TiTa2Ir (P42/mmc)

This crystal was modelled from TiV2Ir (P42/mmc) by replacing V by Ta.

r2SCAN: meta-GGA DFT (our DFT code), gave the structure
PBEsol: plane-wave DFT (our DFT code), relaxed for itself

Computing times, on virtual CPUs of a shared AMD EPYC server
Method | k-points | One run
r2SCAN (our DFT code) | 8×8×8 | 51 s on 1 CPU
PBEsol (our DFT code) | 8×8×8 | 44 s on 1 CPU
LAK (VASP) | 8×8×8 | not given
TASK (VASP) | 8×8×8 | not given
HSE06 (our DFT code) | 7×7×7 | 37 s on 8 CPUs
One run is the wall time to compute the 8-atom cell from scratch, at fixed geometry with those k-points, plus any analysis of its bands, orbitals and charges, which differs between methods.

The resistivity is only the part that phonons cause in a perfect, ordered crystal, by the Boltzmann equation with harmonic phonons and no thermal expansion. In tests, half of 74 compounds measured 1.1 to 2 times r2SCAN's value, or 1.2 to 2.1 times PBEsol's, in part from their defects. A quarter measured more, carbides often several times as much, and a few about a third less than was computed. Spin-orbit coupling is left out, and can matter with Ir or Ta: in tests with Ta, W, Re, Ir and Pt, leaving it out put the resistivity 4 to 36% low. The mean over directions is the inverse of the mean conductivity, and is near a polycrystal's value.

Property | Method and value
Formation energy (eV/atom) | r2SCAN gives −0.578, PBEsol gives −0.529
Volume per atom (Å³) | r2SCAN gives 16.53, PBEsol gives 16.25
Resistivity from phonons at 300 K (mean over directions), in μΩ cm | r2SCAN gives 27.8, PBEsol gives 24.8
Bulk modulus (GPa) | PBEsol gives 237

It has no band gap in r2SCAN, and the states at the Fermi level are mainly Ta d and Ti d. It has none in HSE06 either.

At 0 K, r2SCAN finds no imaginary vibration in a supercell of 216 atoms.

data_TiTa2Ir
_symmetry_space_group_name_H-M 'P42/mmc'
_symmetry_Int_Tables_number 131
_cell_length_a 5.114
_cell_length_b 5.114
_cell_length_c 5.054
_cell_angle_alpha 90
_cell_angle_beta 90
_cell_angle_gamma 90
loop_
_atom_site_label
_atom_site_fract_x
_atom_site_fract_y
_atom_site_fract_z
Ti1 0 0 0.25
Ta1 0.5 0.2503 0
Ir1 0 0.5 0